Crystal record: Al2B4NAs5 (Cm)

Al2B4NAs5 was derived from Al2B4PAs5 (Cm; itself made from BAs by substitution) by replacing P by N.

We optimised the atoms and lattice with plane-wave r2SCAN in VASP, keeping the symmetry. We then ran the hybrid HSE06 (VASP) and TASK (VASP) on the result. For comparison we relaxed it with PBEsol (VASP).

Computing times, on virtual CPUs of a shared Intel Xeon server
Method | k-points | One run
r2SCAN (VASP) | 9×9×4 | 5.8 min on 4 CPUs
PBEsol (VASP) | 9×9×4 | 3.6 min on 2 CPUs
rSCAN (VASP) | 9×9×4 | 8.2 min on 2 CPUs
TASK (VASP) | 9×9×4 | 4.9 min on 2 CPUs
r2SCAN0 (VASP) | 5×5×2 | 6.6 min on 16 CPUs
HSE06 (VASP) | 10×10×4 | 55 min on 16 CPUs
One run is the wall time to compute the 12-atom cell from scratch, at fixed geometry with those k-points, plus any analysis of its bands, orbitals and charges, which differs between methods. HSE06 (VASP) takes its exact exchange from every second k-point along each axis.

A machine-learned potential finds that this structure, once disturbed, distorts and gains at least 11 meV per atom. TASK is a meta-GGA for band gaps, whose exchange depends strongly on the kinetic energy density, with LDA correlation.

The crystal is monoclinic (Cm). Its primitive cell in fractional coordinates:
a, b, c = 3.442, 6.82, 8.308 Å; α, β, γ = 105.72°, 90°, 104.62°
B 0.0198 0.0395 0.3473
B 0.2178 0.4356 0.3959
B 0.6512 0.3024 0.686
B 0.9297 0.8594 0.6978
Al 0.3256 0.6511 0.0111
Al 0.5875 0.175 0.1241
N 0.1176 0.2352 0.2564
As 0.4225 0.845 0.296
As 0.7687 0.5374 0.5415
As 0.0626 0.1252 0.6047
As 0.4417 0.8833 0.8437
As 0.7054 0.4108 0.9455

Property | Method and value
Band gap (eV) | r2SCAN gives 0.21, HSE06 gives 0.62, PBEsol gives 0.00, TASK gives 0.70
Formation energy (eV/atom) | r2SCAN gives −0.108, PBEsol gives −0.029
Volume per atom (Å³) | r2SCAN gives 15.10, PBEsol gives 14.73
Harmonic-mean electron mass (m_e) | TASK gives 0.359
Harmonic-mean hole mass (m_e) | TASK gives 0.30

r2SCAN0 typically makes a semiconductor's gap 0.7 eV too wide. The hybrid r2SCAN0 in the program VASP disagrees on the band gap, giving 1.47 eV.